Relaxed structures: Sc4PdNi2Zn

Films of Sc4PdNi2Zn with (10-10) faces were cut to different thicknesses. Each has the bulk's composition, and bare surfaces. Indices refer to the conventional cell of the ordered crystal (R-3m). On the cubic axes of the simpler crystal in which Zn and Pd aren't told apart, (10-10) is of the type {211}. The in-plane lattice was held at the bulk's, and all atoms relaxed.

Sc4PdNi2Zn (R-3m), relaxed in PBEsol:
{"group": "R-3m", "cell": {"a": 4.534, "c": 22.214}, "sites": [["Ni", "6c", 0, 0, 0.248], ["Pd", "3a", 0, 0, 0], ["Sc", "6c", 0, 0, 0.1244], ["Sc", "6c", 0, 0, 0.3745], ["Zn", "3b", 0, 0, 0.5]]}

The (10-10) surface of Sc4PdNi2Zn (R-3m), 3.9 Å film, relaxed in r2SCAN:
24
Lattice="4.5706 0 0 0 22.4036 0 0 0 15.6177" pbc="T T F"
Zn 2.285 18.95 6.221
Sc 2.285 4.499 6.345
Sc 2.285 14.85 6.309
Sc 2.285 21.732 6.42
Pd 2.285 7.463 6.627
Sc 2.285 10.192 6.937
Ni 2.285 2.027 7.146
Ni 0 20.372 7.224
Sc 0 17.71 7.281
Sc 0 6.595 7.651
Ni 2.285 16.904 7.701
Zn 0 3.734 7.809
Pd 0 14.936 7.809
Ni 2.285 12.967 7.916
Sc 0 0.873 7.967
Sc 0 12.161 8.337
Ni 0 9.499 8.393
Ni 2.285 5.44 8.472
Sc 2.285 19.679 8.68
Pd 2.285 0.005 8.991
Sc 2.285 8.139 9.198
Sc 2.285 2.968 9.273
Sc 2.285 15.022 9.309
Zn 2.285 10.921 9.397

The (10-10) surface of Sc4PdNi2Zn (R-3m), 3.9 Å film, relaxed in PBEsol:
24
Lattice="4.5337 0 0 0 22.2141 0 0 0 15.6177" pbc="T T F"
Zn 2.267 18.793 6.232
Sc 2.267 4.483 6.344
Sc 2.267 14.773 6.308
Sc 2.267 21.555 6.417
Pd 2.267 7.408 6.662
Sc 2.267 10.099 6.931
Ni 2.267 2.025 7.13
Ni 0 20.205 7.232
Sc 0 17.569 7.28
Sc 0 6.536 7.662
Ni 2.267 16.759 7.745
Zn 0 3.702 7.809
Pd 0 14.809 7.809
Ni 2.267 12.86 7.873
Sc 0 0.868 7.955
Sc 0 12.05 8.337
Ni 0 9.413 8.386
Ni 2.267 5.379 8.487
Sc 2.267 19.52 8.687
Pd 2.267 22.211 8.955
Sc 2.267 8.064 9.201
Sc 2.267 2.921 9.274
Sc 2.267 14.846 9.31
Zn 2.267 10.826 9.386

The (10-10) surface of Sc4PdNi2Zn (R-3m), 5.2 Å film, relaxed in r2SCAN:
32
Lattice="4.5706 0 0 0 22.4036 0 0 0 16.9265" pbc="T T F"
Sc 2.285 4.547 6.384
Sc 2.285 15.527 6.547
Zn 2.285 18.504 6.48
Sc 2.285 10.135 6.65
Sc 2.285 21.331 6.605
Pd 2.285 7.362 6.671
Ni 2.285 1.841 6.818
Ni 2.285 12.862 7.042
Sc 0 1.004 7.619
Sc 0 6.638 7.72
Zn 0 3.8 7.754
Sc 0 12.179 7.789
Sc 0 17.786 7.795
Pd 0 15.024 7.923
Ni 0 20.659 8.145
Ni 0 9.583 8.186
Ni 2.285 5.353 8.74
Ni 2.285 16.68 8.782
Pd 2.285 22.315 9.004
Sc 2.285 2.757 9.137
Sc 2.285 19.553 9.132
Sc 2.285 8.298 9.206
Zn 2.285 11.135 9.172
Sc 2.285 13.932 9.307
Ni 0 2.074 9.884
Ni 0 13.095 10.108
Sc 0 4.801 10.277
Pd 0 7.573 10.255
Sc 0 16.009 10.322
Zn 0 18.835 10.446
Sc 0 21.812 10.38
Sc 0 10.389 10.542

The (10-10) surface of Sc4PdNi2Zn (R-3m), 5.2 Å film, relaxed in PBEsol:
32
Lattice="4.5337 0 0 0 22.2141 0 0 0 16.9265" pbc="T T F"
Sc 2.267 4.516 6.399
Sc 2.267 15.398 6.549
Zn 2.267 18.362 6.49
Sc 2.267 10.047 6.647
Sc 2.267 21.171 6.61
Pd 2.267 7.308 6.691
Ni 2.267 1.836 6.842
Ni 2.267 12.766 7.043
Sc 0 0.991 7.636
Sc 0 6.577 7.728
Zn 0 3.766 7.773
Sc 0 12.068 7.784
Sc 0 17.627 7.804
Pd 0 14.893 7.923
Ni 0 20.495 8.146
Ni 0 9.497 8.181
Ni 2.267 5.313 8.745
Ni 2.267 16.529 8.78
Pd 2.267 22.13 9.004
Sc 2.267 2.742 9.142
Sc 2.267 19.396 9.123
Sc 2.267 8.233 9.199
Zn 2.267 11.043 9.153
Sc 2.267 13.818 9.291
Ni 0 2.044 9.884
Ni 0 12.974 10.085
Pd 0 7.501 10.236
Sc 0 4.763 10.28
Sc 0 15.852 10.317
Zn 0 18.662 10.436
Sc 0 21.626 10.378
Sc 0 10.293 10.527

The (10-10) surface of Sc4PdNi2Zn (R-3m), 6.5 Å film, relaxed in r2SCAN:
40
Lattice="4.5706 0 0 0 22.4036 0 0 0 18.2354" pbc="T T F"
Sc 2.285 4.626 6.469
Sc 2.285 10.218 6.501
Zn 2.285 18.557 6.486
Pd 2.285 7.365 6.622
Sc 2.285 15.646 6.591
Sc 2.285 21.428 6.561
Ni 2.285 1.903 6.914
Ni 2.285 12.923 6.972
Zn 0 3.676 7.583
Sc 0 6.574 7.698
Sc 0 0.927 7.796
Sc 0 12.175 7.785
Ni 0 9.53 7.917
Pd 0 15.018 7.944
Sc 0 17.736 7.9
Ni 0 20.62 7.879
Sc 2.285 8.42 9.007
Pd 2.285 0 9.118
Sc 2.285 2.81 9.139
Zn 2.285 11.202 9.118
Ni 2.285 16.81 9.059
Sc 2.285 19.594 9.097
Ni 2.285 5.594 9.176
Sc 2.285 13.983 9.228
Sc 0 4.667 10.335
Pd 0 7.385 10.291
Ni 0 12.874 10.318
Ni 0 1.784 10.357
Sc 0 21.476 10.439
Sc 0 10.229 10.45
Sc 0 15.83 10.537
Zn 0 18.727 10.653
Ni 2.285 9.48 11.264
Ni 2.285 20.5 11.321
Sc 2.285 6.757 11.644
Pd 2.285 15.038 11.613
Sc 2.285 0.975 11.675
Zn 2.285 3.847 11.75
Sc 2.285 12.185 11.735
Sc 2.285 17.778 11.767

The (10-10) surface of Sc4PdNi2Zn (R-3m), 6.5 Å film, relaxed in PBEsol:
40
Lattice="4.5337 0 0 0 22.2141 0 0 0 18.2354" pbc="T T F"
Sc 2.267 4.588 6.501
Sc 2.267 10.119 6.52
Zn 2.267 18.406 6.482
Sc 2.267 15.504 6.59
Sc 2.267 21.268 6.571
Pd 2.267 7.305 6.655
Ni 2.267 1.899 6.946
Ni 2.267 12.807 6.976
Zn 0 3.636 7.608
Sc 0 6.513 7.727
Sc 0 0.918 7.812
Sc 0 12.062 7.79
Ni 0 9.431 7.934
Pd 0 14.88 7.935
Sc 0 17.578 7.893
Ni 0 20.452 7.884
Sc 2.267 8.348 9.023
Ni 2.267 16.653 9.02
Pd 2.267 0 9.118
Zn 2.267 11.107 9.118
Sc 2.267 19.422 9.074
Sc 2.267 2.792 9.161
Ni 2.267 5.561 9.216
Sc 2.267 13.866 9.213
Sc 0 4.636 10.342
Pd 0 7.334 10.3
Ni 0 12.783 10.301
Ni 0 1.762 10.351
Sc 0 10.152 10.445
Sc 0 21.296 10.424
Sc 0 15.701 10.508
Zn 0 18.578 10.627
Ni 2.267 9.407 11.259
Ni 2.267 20.315 11.29
Sc 2.267 6.71 11.646
Pd 2.267 14.909 11.58
Sc 2.267 0.946 11.664
Sc 2.267 12.095 11.716
Sc 2.267 17.626 11.735
Zn 2.267 3.808 11.754
